Relaxed structures: YMnFeSi2

Hydrostatic pressure was applied to YMnFeSi2. The atoms and the lattice relaxed at each pressure.

YMnFeSi2 (F222), at 3 GPa, spin-polarized, relaxed in PBEsol (Quantum ESPRESSO):
{"group": "F222", "cell": {"a": 5.394, "b": 9.94, "c": 16.275}, "sites": [["Fe", "4c", 0.25, 0.25, 0.25], ["Fe", "8h", 0.25, 0.25, 0.0825], ["Mn", "4d", 0.25, 0.25, 0.75], ["Mn", "8h", 0.25, 0.25, 0.5828], ["Si", "8f", 0, 0.1229, 0], ["Si", "16k", 0.0057, 0.124, 0.3335], ["Y", "4b", 0, 0, 0.5], ["Y", "8g", 0, 0, 0.1667]]}

YMnFeSi2 (F222), at 6 GPa, spin-polarized, relaxed in PBEsol (Quantum ESPRESSO):
{"group": "F222", "cell": {"a": 5.364, "b": 9.875, "c": 16.183}, "sites": [["Fe", "4c", 0.25, 0.25, 0.25], ["Fe", "8h", 0.25, 0.25, 0.0825], ["Mn", "4d", 0.25, 0.25, 0.75], ["Mn", "8h", 0.25, 0.25, 0.5828], ["Si", "8f", 0, 0.1226, 0], ["Si", "16k", 0.0056, 0.1236, 0.3335], ["Y", "4b", 0, 0, 0.5], ["Y", "8g", 0, 0, 0.1667]]}

YMnFeSi2 (F222), at 12 GPa, spin-polarized, relaxed in PBEsol (Quantum ESPRESSO):
{"group": "F222", "cell": {"a": 5.311, "b": 9.757, "c": 16.021}, "sites": [["Fe", "4d", 0.25, 0.25, 0.75], ["Fe", "8h", 0.25, 0.25, 0.5825], ["Mn", "4c", 0.25, 0.25, 0.25], ["Mn", "8h", 0.25, 0.25, 0.0829], ["Si", "8f", 0, 0.1221, 0.5], ["Si", "16k", 0.0056, 0.123, 0.8335], ["Y", "4a", 0, 0, 0], ["Y", "8g", 0, 0, 0.3333]]}
